Relaxed structures: Ba2Au4ZnGaIn2

Biaxial strain was applied to Ba2Au4ZnGaIn2 in the (001) plane. Positive strain is tensile. Indices refer to the conventional cell of the ordered crystal (C222). On the tetragonal axes of the simpler crystal in which Ga and Zn aren't told apart, (001) is of the type {110}. The atoms and the rest of the lattice relaxed, so that the only stress is the imposed one.

Ba2Au4ZnGaIn2 (C222), relaxed in r2SCAN (our DFT code):
{"group": "C222", "cell": {"a": 6.43, "b": 11.821, "c": 6.505}, "sites": [["Au", "8l", 0.2475, 0.1291, 0.2478], ["Ba", "4k", 0.25, 0.25, 0.7473], ["Ga", "2a", 0, 0, 0], ["In", "2b", 0, 0.5, 0], ["In", "2d", 0, 0, 0.5], ["Zn", "2c", 0, 0.5, 0.5]]}

Ba2Au4ZnGaIn2 (C222), relaxed in BEEF-vdW (VASP):
{"group": "C222", "cell": {"a": 6.477, "b": 12.564, "c": 6.501}, "sites": [["Au", "8l", 0.248, 0.1345, 0.248], ["Ba", "4k", 0.25, 0.25, 0.7477], ["Ga", "2a", 0, 0, 0], ["In", "2b", 0, 0.5, 0], ["In", "2d", 0, 0, 0.5], ["Zn", "2c", 0, 0.5, 0.5]]}

Ba2Au4ZnGaIn2 (C222), relaxed in r2SCAN+SOC (our DFT code):
{"group": "C222", "cell": {"a": 6.45, "b": 11.729, "c": 6.478}, "sites": [["Au", "8l", 0.2472, 0.371, 0.2527], ["Ba", "4k", 0.25, 0.25, 0.7527], ["Ga", "2c", 0, 0.5, 0.5], ["In", "2b", 0, 0.5, 0], ["In", "2d", 0, 0, 0.5], ["Zn", "2a", 0, 0, 0]]}

Ba2Au4ZnGaIn2 (C222), relaxed in HSE12s (our DFT code):
{"group": "C222", "cell": {"a": 6.435, "b": 12.036, "c": 6.494}, "sites": [["Au", "8l", 0.2456, 0.1305, 0.2459], ["Ba", "4k", 0.25, 0.25, 0.7468], ["Ga", "2a", 0, 0, 0], ["In", "2b", 0, 0.5, 0], ["In", "2d", 0, 0, 0.5], ["Zn", "2c", 0, 0.5, 0.5]]}

Ba2Au4ZnGaIn2 (C222), relaxed in HSE06 (our DFT code):
{"group": "C222", "cell": {"a": 6.422, "b": 11.999, "c": 6.505}, "sites": [["Au", "8l", 0.2458, 0.3694, 0.2538], ["Ba", "4k", 0.25, 0.25, 0.7533], ["Ga", "2c", 0, 0.5, 0.5], ["In", "2b", 0, 0.5, 0], ["In", "2d", 0, 0, 0.5], ["Zn", "2a", 0, 0, 0]]}

Ba2Au4ZnGaIn2 (C222), relaxed in optB88-vdW (SIESTA) (doubtful: it relaxed to a cell whose proportions differ from the given one's by over 8%):
{"group": "C222", "cell": {"a": 6.382, "b": 12.541, "c": 6.383}, "sites": [["Au", "8l", 0.248, 0.3635, 0.2521], ["Ba", "4k", 0.25, 0.25, 0.7496], ["Ga", "2a", 0, 0, 0], ["In", "2b", 0, 0.5, 0], ["In", "2d", 0, 0, 0.5], ["Zn", "2c", 0, 0.5, 0.5]]}

Ba2Au4ZnGaIn2 (C222), -1% biaxial strain in the (001) plane, relaxed in r2SCAN (our DFT code):
{"group": "C222", "cell": {"a": 6.367, "b": 11.703, "c": 6.608}, "sites": [["Au", "8l", 0.2475, 0.3715, 0.2518], ["Ba", "4k", 0.25, 0.25, 0.7525], ["Ga", "2c", 0, 0.5, 0.5], ["In", "2b", 0, 0.5, 0], ["In", "2d", 0, 0, 0.5], ["Zn", "2a", 0, 0, 0]]}

Ba2Au4ZnGaIn2 (C222), -1% biaxial strain in the (001) plane, relaxed in PBEsol (our DFT code):
{"group": "C222", "cell": {"a": 6.286, "b": 11.656, "c": 6.51}, "sites": [["Au", "8l", 0.2474, 0.3692, 0.2521], ["Ba", "4k", 0.25, 0.25, 0.7528], ["Ga", "2c", 0, 0.5, 0.5], ["In", "2b", 0, 0.5, 0], ["In", "2d", 0, 0, 0.5], ["Zn", "2a", 0, 0, 0]]}

Ba2Au4ZnGaIn2 (C222), -1% biaxial strain in the (001) plane, relaxed in BEEF-vdW (VASP):
{"group": "C222", "cell": {"a": 6.413, "b": 12.435, "c": 6.602}, "sites": [["Au", "8l", 0.2477, 0.1338, 0.2483], ["Ba", "4k", 0.25, 0.25, 0.7476], ["Ga", "2a", 0, 0, 0], ["In", "2b", 0, 0.5, 0], ["In", "2d", 0, 0, 0.5], ["Zn", "2c", 0, 0.5, 0.5]]}

Ba2Au4ZnGaIn2 (C222), -1% biaxial strain in the (001) plane, relaxed in r2SCAN+SOC (our DFT code):
{"group": "C222", "cell": {"a": 6.386, "b": 11.614, "c": 6.58}, "sites": [["Au", "8l", 0.2472, 0.1284, 0.2477], ["Ba", "4k", 0.25, 0.25, 0.7475], ["Ga", "2a", 0, 0, 0], ["In", "2b", 0, 0.5, 0], ["In", "2d", 0, 0, 0.5], ["Zn", "2c", 0, 0.5, 0.5]]}

Ba2Au4ZnGaIn2 (C222), -1% biaxial strain in the (001) plane, relaxed in HSE12s (our DFT code):
{"group": "C222", "cell": {"a": 6.371, "b": 11.915, "c": 6.598}, "sites": [["Au", "8l", 0.2457, 0.3702, 0.2535], ["Ba", "4k", 0.25, 0.25, 0.753], ["Ga", "2c", 0, 0.5, 0.5], ["In", "2b", 0, 0.5, 0], ["In", "2d", 0, 0, 0.5], ["Zn", "2a", 0, 0, 0]]}

Ba2Au4ZnGaIn2 (C222), +1% biaxial strain in the (001) plane, relaxed in r2SCAN (our DFT code):
{"group": "C222", "cell": {"a": 6.496, "b": 11.939, "c": 6.394}, "sites": [["Au", "8l", 0.2476, 0.3702, 0.2526], ["Ba", "4k", 0.25, 0.25, 0.7529], ["Ga", "2c", 0, 0.5, 0.5], ["In", "2b", 0, 0.5, 0], ["In", "2d", 0, 0, 0.5], ["Zn", "2a", 0, 0, 0]]}

Ba2Au4ZnGaIn2 (C222), +1% biaxial strain in the (001) plane, relaxed in PBEsol (our DFT code):
{"group": "C222", "cell": {"a": 6.413, "b": 11.892, "c": 6.295}, "sites": [["Au", "8l", 0.2474, 0.3678, 0.2529], ["Ba", "4k", 0.25, 0.25, 0.7532], ["Ga", "2c", 0, 0.5, 0.5], ["In", "2b", 0, 0.5, 0], ["In", "2d", 0, 0, 0.5], ["Zn", "2a", 0, 0, 0]]}

Ba2Au4ZnGaIn2 (C222), +1% biaxial strain in the (001) plane, relaxed in BEEF-vdW (VASP):
{"group": "C222", "cell": {"a": 6.543, "b": 12.686, "c": 6.409}, "sites": [["Au", "8l", 0.248, 0.365, 0.2524], ["Ba", "4k", 0.25, 0.25, 0.7524], ["Ga", "2c", 0, 0.5, 0.5], ["In", "2b", 0, 0.5, 0], ["In", "2d", 0, 0, 0.5], ["Zn", "2a", 0, 0, 0]]}

Ba2Au4ZnGaIn2 (C222), +1% biaxial strain in the (001) plane, relaxed in r2SCAN+SOC (our DFT code):
{"group": "C222", "cell": {"a": 6.515, "b": 11.848, "c": 6.382}, "sites": [["Au", "8l", 0.2472, 0.3706, 0.253], ["Ba", "4k", 0.25, 0.25, 0.7529], ["Ga", "2c", 0, 0.5, 0.5], ["In", "2b", 0, 0.5, 0], ["In", "2d", 0, 0, 0.5], ["Zn", "2a", 0, 0, 0]]}

Ba2Au4ZnGaIn2 (C222), +1% biaxial strain in the (001) plane, relaxed in HSE12s (our DFT code):
{"group": "C222", "cell": {"a": 6.5, "b": 12.155, "c": 6.381}, "sites": [["Au", "8l", 0.2458, 0.3689, 0.2546], ["Ba", "4k", 0.25, 0.25, 0.7533], ["Ga", "2c", 0, 0.5, 0.5], ["In", "2b", 0, 0.5, 0], ["In", "2d", 0, 0, 0.5], ["Zn", "2a", 0, 0, 0]]}

Ba2Au4ZnGaIn2 (C222), +2% biaxial strain in the (001) plane, relaxed in r2SCAN (our DFT code):
{"group": "C222", "cell": {"a": 6.56, "b": 12.057, "c": 6.3}, "sites": [["Au", "8l", 0.2477, 0.3699, 0.2529], ["Ba", "4k", 0.25, 0.25, 0.7529], ["Ga", "2c", 0, 0.5, 0.5], ["In", "2b", 0, 0.5, 0], ["In", "2d", 0, 0, 0.5], ["Zn", "2a", 0, 0, 0]]}

Ba2Au4ZnGaIn2 (C222), +2% biaxial strain in the (001) plane, relaxed in PBEsol (our DFT code):
{"group": "C222", "cell": {"a": 6.477, "b": 12.01, "c": 6.209}, "sites": [["Au", "8l", 0.2475, 0.3674, 0.2532], ["Ba", "4k", 0.25, 0.25, 0.7533], ["Ga", "2c", 0, 0.5, 0.5], ["In", "2b", 0, 0.5, 0], ["In", "2d", 0, 0, 0.5], ["Zn", "2a", 0, 0, 0]]}

Ba2Au4ZnGaIn2 (C222), +2% biaxial strain in the (001) plane, relaxed in BEEF-vdW (VASP):
{"group": "C222", "cell": {"a": 6.607, "b": 12.812, "c": 6.336}, "sites": [["Au", "8l", 0.248, 0.3647, 0.2527], ["Ba", "4k", 0.25, 0.25, 0.7523], ["Ga", "2c", 0, 0.5, 0.5], ["In", "2b", 0, 0.5, 0], ["In", "2d", 0, 0, 0.5], ["Zn", "2a", 0, 0, 0]]}

Ba2Au4ZnGaIn2 (C222), +2% biaxial strain in the (001) plane, relaxed in r2SCAN+SOC (our DFT code):
{"group": "C222", "cell": {"a": 6.58, "b": 11.966, "c": 6.296}, "sites": [["Au", "8l", 0.2472, 0.3703, 0.2534], ["Ba", "4k", 0.25, 0.25, 0.753], ["Ga", "2c", 0, 0.5, 0.5], ["In", "2b", 0, 0.5, 0], ["In", "2d", 0, 0, 0.5], ["Zn", "2a", 0, 0, 0]]}

Ba2Au4ZnGaIn2 (C222), +2% biaxial strain in the (001) plane, relaxed in HSE12s (our DFT code):
{"group": "C222", "cell": {"a": 6.565, "b": 12.276, "c": 6.297}, "sites": [["Au", "8l", 0.2458, 0.3687, 0.255], ["Ba", "4k", 0.25, 0.25, 0.7533], ["Ga", "2c", 0, 0.5, 0.5], ["In", "2b", 0, 0.5, 0], ["In", "2d", 0, 0, 0.5], ["Zn", "2a", 0, 0, 0]]}

Ba2Au4ZnGaIn2 (C222), +2% biaxial strain in the (001) plane, relaxed in HSE06 (our DFT code):
{"group": "C222", "cell": {"a": 6.552, "b": 12.239, "c": 6.302}, "sites": [["Au", "8l", 0.2459, 0.3684, 0.2548], ["Ba", "4k", 0.25, 0.25, 0.7535], ["Ga", "2c", 0, 0.5, 0.5], ["In", "2b", 0, 0.5, 0], ["In", "2d", 0, 0, 0.5], ["Zn", "2a", 0, 0, 0]]}

Ba2Au4ZnGaIn2 (C222), +2% biaxial strain in the (001) plane, relaxed in optB88-vdW (SIESTA):
{"group": "C222", "cell": {"a": 6.512, "b": 12.788, "c": 6.243}, "sites": [["Au", "8l", 0.2474, 0.1371, 0.2477], ["Ba", "4k", 0.25, 0.25, 0.7499], ["Ga", "2c", 0, 0.5, 0.5], ["In", "2b", 0, 0.5, 0], ["In", "2d", 0, 0, 0.5], ["Zn", "2a", 0, 0, 0]]}

Ba2Au4ZnGaIn2 (C222), +2% biaxial strain in the (001) plane, other dimensions held, relaxed in r2SCAN (our DFT code):
{"group": "C222", "cell": {"a": 6.56, "b": 12.057, "c": 6.504}, "sites": [["Au", "8l", 0.2474, 0.3719, 0.2526], ["Ba", "4k", 0.25, 0.25, 0.7529], ["Ga", "2c", 0, 0.5, 0.5], ["In", "2b", 0, 0.5, 0], ["In", "2d", 0, 0, 0.5], ["Zn", "2a", 0, 0, 0]]}

Ba2Au4ZnGaIn2 (C222), +2% biaxial strain in the (001) plane, other dimensions held, relaxed in PBEsol (our DFT code):
{"group": "C222", "cell": {"a": 6.477, "b": 12.01, "c": 6.402}, "sites": [["Au", "8l", 0.2472, 0.3687, 0.253], ["Ba", "4k", 0.25, 0.25, 0.7533], ["Ga", "2c", 0, 0.5, 0.5], ["In", "2b", 0, 0.5, 0], ["In", "2d", 0, 0, 0.5], ["Zn", "2a", 0, 0, 0]]}

Ba2Au4ZnGaIn2 (C222), +2% biaxial strain in the (001) plane, other dimensions held, relaxed in BEEF-vdW (VASP):
{"group": "C222", "cell": {"a": 6.607, "b": 12.812, "c": 6.503}, "sites": [["Au", "8l", 0.2477, 0.3653, 0.2525], ["Ba", "4k", 0.25, 0.25, 0.7524], ["Ga", "2c", 0, 0.5, 0.5], ["In", "2b", 0, 0.5, 0], ["In", "2d", 0, 0, 0.5], ["Zn", "2a", 0, 0, 0]]}

Ba2Au4ZnGaIn2 (C222), +2% biaxial strain in the (001) plane, other dimensions held, relaxed in r2SCAN+SOC (our DFT code):
{"group": "C222", "cell": {"a": 6.58, "b": 11.966, "c": 6.477}, "sites": [["Au", "8l", 0.247, 0.372, 0.2532], ["Ba", "4k", 0.25, 0.25, 0.7529], ["Ga", "2c", 0, 0.5, 0.5], ["In", "2b", 0, 0.5, 0], ["In", "2d", 0, 0, 0.5], ["Zn", "2a", 0, 0, 0]]}

Ba2Au4ZnGaIn2 (C222), +2% biaxial strain in the (001) plane, other dimensions held, relaxed in HSE12s (our DFT code):
{"group": "C222", "cell": {"a": 6.565, "b": 12.276, "c": 6.492}, "sites": [["Au", "8l", 0.2454, 0.3704, 0.2547], ["Ba", "4k", 0.25, 0.25, 0.7531], ["Ga", "2c", 0, 0.5, 0.5], ["In", "2b", 0, 0.5, 0], ["In", "2d", 0, 0, 0.5], ["Zn", "2a", 0, 0, 0]]}
